Relaxed structures: Y2Si2O7

Films of Y2Si2O7 with (110) faces were cut to different thicknesses. Each has the bulk's composition, and bare surfaces. The in-plane lattice was held at the bulk's, and all atoms relaxed.

The (110) surface of Y2Si2O7 (C2/m), 5.4 Å film, relaxed in PBE (Quantum ESPRESSO):
11
Lattice="4.7747 0.0004 0 -0.7164 5.6498 0 0 0 17.1639" pbc="T T F"
O 1.555 1.208 6.51
O 3.229 3.462 6.542
Y -0.014 4.92 7.005
Si 2.303 2.383 7.354
O 1.195 3.427 8.107
O 3.104 1.605 8.582
O -0.477 5.433 9.057
Si 3.906 0.827 9.81
Y 0.732 3.94 10.159
O 2.263 5.398 10.622
O -0.121 2.002 10.654

The (110) surface of Y2Si2O7 (C2/m), 10.8 Å film, relaxed in PBE (Quantum ESPRESSO):
22
Lattice="4.7747 0.0004 0 -0.7164 5.6498 0 0 0 22.5869" pbc="T T F"
O 3.189 3.473 6.449
O 1.667 1.127 6.696
Y -0.042 4.873 7.037
Si 2.339 2.438 7.382
O 1.189 3.428 8.11
O 3.3 1.911 8.65
O 4.008 5.271 9.04
Si 3.831 0.814 9.756
Y 0.661 3.813 10.267
O 2.58 0.115 10.548
O -0.005 1.705 10.773
O 2.156 3.11 11.813
O -0.429 4.7 12.039
Y 1.49 1.002 12.32
Si 3.094 4.002 12.831
O 2.201 5.194 13.547
O 3.626 2.904 13.937
O 0.962 1.387 14.477
Si -0.189 2.377 15.204
Y 1.477 5.592 15.55
O 0.483 3.688 15.891
O 3.736 1.342 16.138

The (110) surface of Y2Si2O7 (C2/m), 16.3 Å film, relaxed in PBE (Quantum ESPRESSO):
33
Lattice="4.7747 0.0004 0 -0.7164 5.6498 0 0 0 28.0099" pbc="T T F"
O 3.177 3.464 6.45
O 1.651 1.122 6.691
Y -0.059 4.868 7.037
Si 2.325 2.43 7.381
O 1.176 3.425 8.108
O 3.275 1.902 8.654
O 4.005 5.273 9.039
Si 3.829 0.815 9.761
Y 0.687 3.819 10.267
O 2.58 0.116 10.561
O -0.008 1.728 10.762
O 2.146 3.093 11.919
O -0.484 4.751 11.941
Y 1.448 0.982 12.339
Si 3.086 4.092 12.827
O 2.152 5.243 13.538
O 3.821 3.21 14.005
O 0.716 1.177 14.472
Si -0.219 2.328 15.182
Y 1.42 5.438 15.671
O 3.352 1.669 16.069
O 0.722 3.327 16.091
O 2.876 4.692 17.248
O 1.004 0.654 17.449
Y 2.181 2.601 17.743
Si 3.814 5.605 18.249
O 3.638 1.147 18.971
O -0.407 4.518 19.356
O 1.692 2.995 19.902
Si 0.543 3.99 20.629
Y 2.927 1.552 20.973
O 1.217 5.298 21.319
O -0.309 2.956 21.56
